Crystal record: NbW2Mo5 (I4/mmm)

The starting structure is a calculated one from the Alexandria database (agm003471476).

Our DFT code relaxed the cell in r2SCAN, with our DFT code's soft PAW datasets, plane waves to 500 eV, Gaussian smearing of 0.1 eV. A copy was also relaxed with PBEsol (our DFT code).

Computing times, on virtual CPUs of a shared Intel Xeon server
Method | k-points | One run
r2SCAN (our DFT code) | 8×8×8 | 85 s on 1 CPU
PBEsol (our DFT code) | 8×8×8 | 54 s on 1 CPU
MS-PBEl (VASP) | 8×8×8 | not given
r2SCAN+SOC (our DFT code) | 8×8×8 | 2.1 min on 2 CPUs
HSE06 (our DFT code) | 7×7×7 | 64 s on 8 CPUs
HISS (our DFT code) | 7×7×7 | 2 min on 8 CPUs
PBEsol+DMFT (w2dynamics) | 8×8×8 | not given
One run is the wall time to compute the 8-atom cell from scratch, at fixed geometry with those k-points, plus any analysis of its bands, orbitals and charges, which differs between methods. DMFT's k-points and times are for primitive cells, which can have fewer atoms, and one run covers its bands and all the iterations of its loop.

The resistivity is only the part that phonons cause in a perfect, ordered crystal, by the Boltzmann equation with harmonic phonons and no thermal expansion. In tests, half of 74 compounds measured 1.1 to 2 times r2SCAN's value, or 1.2 to 2.1 times PBEsol's, in part from their defects. A quarter measured more, carbides often several times as much, and a few about a third less than was computed. Spin-orbit coupling is left out, and can matter with W: in tests with Ta, W, Re, Ir and Pt, leaving it out put the resistivity 4 to 36% low. The mean over directions is the inverse of the mean conductivity, and is near a polycrystal's value.

The crystal is tetragonal (I4/mmm). Its primitive cell in POSCAR format:
NbW2Mo5
1.0
-3.1717 3.1717 3.1706
3.1717 -3.1717 3.1706
3.1717 3.1717 -3.1706
Nb Mo W
1 5 2
Direct
0 0 0
0.5 0.5 0
0.5 0.5 0.5
0.5 0 0
0 0 0.5
0 0.5 0
0.5 0 0.5
0 0.5 0.5

Property | r2SCAN | PBEsol
Formation energy (eV/atom) | −0.058 | −0.058
Volume per atom (Å³) | 15.95 | 15.64
Resistivity from phonons at 300 K (mean over directions), in μΩ cm | 4.61 | 4.46
Bulk modulus (GPa) | n/a | 280

It has no band gap in r2SCAN. It has none in HSE06 or HISS either. Dynamical mean-field theory (PBEsol+DMFT in w2dynamics; U = 3.2 eV and J = 0.53 eV on Mo d; U = 3 eV and J = 0.48 eV on Nb d) describes the paramagnet at 600 K. Such results depend on U and J. The paramagnet is a Fermi liquid. It has a mass enhancement of 1.1 and no large unscreened d moment.

At 0 K, r2SCAN finds no imaginary vibration in a supercell of 64 atoms.